Relaxed structures: Sr6GaN5

In Sr6GaN5, every Sr atom was replaced by Ca or Ba. Each began in the structure of Sr6GaN5, and the atoms and the lattice relaxed within its symmetry.

Sr6GaN5 (P63/mcm), relaxed in PBE:
{"group": "P6_3/mcm", "cell": {"a": 6.71, "c": 13.069}, "sites": [["Ga", "2a", 0, 0, 0.25], ["N", "4d", "1/3", "2/3", 0], ["N", "6g", 0, 0.2855, 0.25], ["Sr", "12k", 0, 0.4077, 0.6236]]}

Sr6GaN5 (P63/mcm), relaxed in r2SCAN+D3(BJ):
{"group": "P6_3/mcm", "cell": {"a": 6.641, "c": 12.924}, "sites": [["Ga", "2a", 0, 0, 0.25], ["N", "4d", "1/3", "2/3", 0], ["N", "6g", 0, 0.2846, 0.25], ["Sr", "12k", 0, 0.4067, 0.6241]]}

Ca6GaN5 (P63/mcm), relaxed in PBE:
{"group": "P6_3/mcm", "cell": {"a": 6.328, "c": 12.212}, "sites": [["Ca", "12k", 0, 0.4108, 0.6225], ["Ga", "2a", 0, 0, 0.25], ["N", "4d", "1/3", "2/3", 0], ["N", "6g", 0, 0.2977, 0.25]]}

Ca6GaN5 (P63/mcm), relaxed in r2SCAN+D3(BJ):
{"group": "P6_3/mcm", "cell": {"a": 6.256, "c": 12.062}, "sites": [["Ca", "12k", 0, 0.4086, 0.6228], ["Ga", "2a", 0, 0, 0.25], ["N", "4d", "1/3", "2/3", 0], ["N", "6g", 0, 0.297, 0.25]]}

Ba6GaN5 (P63/mcm), relaxed in r2SCAN+D3(BJ):
{"group": "P6_3/mcm", "cell": {"a": 7.018, "c": 13.784}, "sites": [["Ba", "12k", 0, 0.4135, 0.6256], ["Ga", "2a", 0, 0, 0.25], ["N", "4d", "1/3", "2/3", 0], ["N", "6g", 0, 0.272, 0.25]]}

Ca6GaN5 (P63/mcm), held on the lattice of Sr6GaN5, relaxed in PBE:
{"group": "P6_3/mcm", "cell": {"a": 6.71, "c": 13.069}, "sites": [["Ca", "12k", 0, 0.4337, 0.6223], ["Ga", "2a", 0, 0, 0.25], ["N", "4d", "1/3", "2/3", 0], ["N", "6g", 0, 0.2903, 0.25]]}

Ca6GaN5 (P63/mcm), held on the lattice of Sr6GaN5, relaxed in r2SCAN+D3(BJ):
{"group": "P6_3/mcm", "cell": {"a": 6.641, "c": 12.924}, "sites": [["Ca", "12k", 0, 0.4285, 0.6225], ["Ga", "2a", 0, 0, 0.25], ["N", "4d", "1/3", "2/3", 0], ["N", "6g", 0, 0.2894, 0.25]]}
